Computed properties of Ta5NbN6 (Cm)

The starting structure is that of TaN (P-62m), with 1/6 of the Ta replaced by Nb in one ordered arrangement.

PBEsol: plane-wave DFT, gave the structure
PET-MAD-S 1.6: machine-learned potential, relaxed for itself

Computing times, on virtual CPUs of a shared Intel Xeon (Granite Rapids) server
Method | k-points | One run
PBEsol | 6×6×6 | 2.3 min on 1 CPU
r2SCAN | 6×6×6 | 78 s on 1 CPU
PET-MAD-S 1.6 | n/a | under 1 s on 1 CPU
One run is the wall time to compute the 12-atom cell from scratch, at fixed geometry with those k-points, plus any analysis of its bands, orbitals and charges, which differs between methods.

The density of states is a broadened average over interpolated bands, and can be 20% or more from the value at the Fermi level itself. The orbitals' densities at the program's own Fermi level add up to more than the PBEsol density of states. Two such values in three are over 10% too low, and some by half. The k-mesh alone can make changes of about 3% in the density of states, so its trend here is hardly resolved.

Monoclinic, Cm (No. 8), with a = 10.361 Å, b = 5.793 Å, c = 5.182 Å, β = 120.0°
N 4b (0.0540, 0.251, 0.107), 4b (0.4468, 0.249, 0.502), 4b (0.2493, 0.248, 0.892)
Nb 2a (0.9166, 0, 0.167)
Ta 4b (1/4, 0.250, 0.500), 2a (0.5842, 0, 0.833), 2a (0.4165, 0, 0.167), 2a (0.0827, 0, 0.834)

At 0 K, PET-MAD-S 1.6 finds no imaginary vibration in a supercell of 24 atoms.

Formation energy (eV/atom): PBEsol gives −1.340, PET-MAD-S 1.6 gives −1.299
Volume per atom (Å³): PBEsol gives 11.22, PET-MAD-S 1.6 gives 11.48
Bulk modulus (GPa): PET-MAD-S 1.6 gives 273
Density of states within 0.4 eV of E_F (states/eV per atom): PBEsol gives 0.11

It has no band gap in PBEsol, and the states at the Fermi level are mainly Ta d.